Computed properties of PbCd4Se5 (I4/mmm)

The starting structure is that of CdSe (Fm-3m), with 1/5 of the Cd replaced by Pb in one ordered arrangement.

VASP relaxed the cell in r2SCAN, with PBE PAW potentials (Se, Cd, Pb_d), a 450 eV cutoff, Gaussian smearing of 0.1 eV. A copy was also relaxed with PBEsol (VASP) and the machine-learned potential PET-MAD-S 1.6.

Computing times, on virtual CPUs of a shared Intel Xeon server
Method | k-points | One run
r2SCAN (VASP) | 8×8×8 | 5 min on 6 CPUs
PBEsol (VASP) | 8×8×8 | 2.9 min on 2 CPUs
HSE06 (VASP) | 8×8×8 | 92 min on 16 CPUs
PET-MAD-S 1.6 | n/a | under 1 s on 1 CPU
One run is the wall time to compute the 10-atom cell from scratch, at fixed geometry with those k-points, plus any analysis of its bands, orbitals and charges, which differs between methods. HSE06 (VASP) takes its exact exchange from every second k-point along each axis.

A machine-learned potential finds that this structure, once disturbed, distorts and gains at least 8 meV per atom. The density of states is a broadened average over interpolated bands, and can be 20% or more from the value at the Fermi level itself.

The crystal is tetragonal (I4/mmm). Its primitive cell in fractional coordinates:
a, b, c = 4.121, 4.121, 14.637 Å; α, β, γ = 98.09°, 81.91°, 90°
Se 0.8951 0.1049 0.2097
Se 0.2991 0.7009 0.4017
Se 0.7009 0.2991 0.5983
Se 0.1049 0.8951 0.7903
Se 0.5 0.5 0
Cd 0.397 0.603 0.2061
Cd 0.7982 0.2018 0.4036
Cd 0.2018 0.7982 0.5964
Cd 0.603 0.397 0.7939
Pb 0 0 0

Property | r2SCAN | PBEsol | PET-MAD-S 1.6
Formation energy (eV/atom) | −0.626 | −0.459 | −0.637
Volume per atom (Å³) | 24.35 | 23.59 | 24.33
Bulk modulus (GPa) | n/a | n/a | 58
Density of states at E_F (states/eV per atom) | 0.08 | 0.14 | n/a
Highest phonon at Γ (cm⁻¹) | n/a | 169 | 173

It has no band gap in r2SCAN, and the states at the Fermi level are mainly Se p and Cd s. It has none in HSE06 either.

At 0 K, PBEsol finds no imaginary vibration at the zone centre.